Relaxed structures: MnNi3

In MnNi3, every Ni atom was replaced by Zn or Pt. Each began in the structure of MnNi3, and the atoms and the lattice relaxed within its symmetry.

MnNi3 (Pm-3m), spin-polarized, relaxed in PBE (VASP):
{"group": "Pm-3m", "cell": {"a": 3.566}, "sites": [["Mn", "1a", 0, 0, 0], ["Ni", "3c", 0, 0.5, 0.5]]}

MnNi3 (Pm-3m), spin-polarized, relaxed in TPSS (VASP):
{"group": "Pm-3m", "cell": {"a": 3.527}, "sites": [["Mn", "1a", 0, 0, 0], ["Ni", "3c", 0, 0.5, 0.5]]}

MnZn3 (Pm-3m), spin-polarized, not the ground state, relaxed in PBE (VASP):
{"group": "Pm-3m", "cell": {"a": 3.822}, "sites": [["Mn", "1a", 0, 0, 0], ["Zn", "3c", 0, 0.5, 0.5]]}

MnZn3 (Pm-3m), spin-polarized, not the ground state, relaxed in TPSS (VASP):
{"group": "Pm-3m", "cell": {"a": 3.75}, "sites": [["Mn", "1a", 0, 0, 0], ["Zn", "3c", 0, 0.5, 0.5]]}

MnPt3 (Pm-3m), spin-polarized, relaxed in TPSS (VASP):
{"group": "Pm-3m", "cell": {"a": 3.903}, "sites": [["Mn", "1a", 0, 0, 0], ["Pt", "3c", 0, 0.5, 0.5]]}

MnPt3 (Pm-3m), held on the lattice of MnNi3, spin-polarized, relaxed in PBE (VASP):
{"group": "Pm-3m", "cell": {"a": 3.566}, "sites": [["Mn", "1a", 0, 0, 0], ["Pt", "3c", 0, 0.5, 0.5]]}

MnPt3 (Pm-3m), held on the lattice of MnNi3, spin-polarized, relaxed in PBEsol (GPAW):
{"group": "Pm-3m", "cell": {"a": 3.509}, "sites": [["Mn", "1a", 0, 0, 0], ["Pt", "3c", 0, 0.5, 0.5]]}

MnPt3 (Pm-3m), held on the lattice of MnNi3, spin-polarized, relaxed in TPSS (VASP):
{"group": "Pm-3m", "cell": {"a": 3.527}, "sites": [["Mn", "1a", 0, 0, 0], ["Pt", "3c", 0, 0.5, 0.5]]}
